Relaxed structures: Ge2SeTe

In Ge2SeTe, every Ge atom was replaced by Sn or Pb. Each began in the structure of Ge2SeTe, and the atoms and the lattice relaxed within its symmetry.

Sn2SeTe (P4/mmm), held on the lattice of Ge2SeTe, relaxed in PBEsol (VASP):
{"group": "P4/mmm", "cell": {"a": 4.064, "c": 5.749}, "sites": [["Se", "1c", 0.5, 0.5, 0], ["Sn", "1a", 0, 0, 0], ["Sn", "1d", 0.5, 0.5, 0.5], ["Te", "1b", 0, 0, 0.5]]}
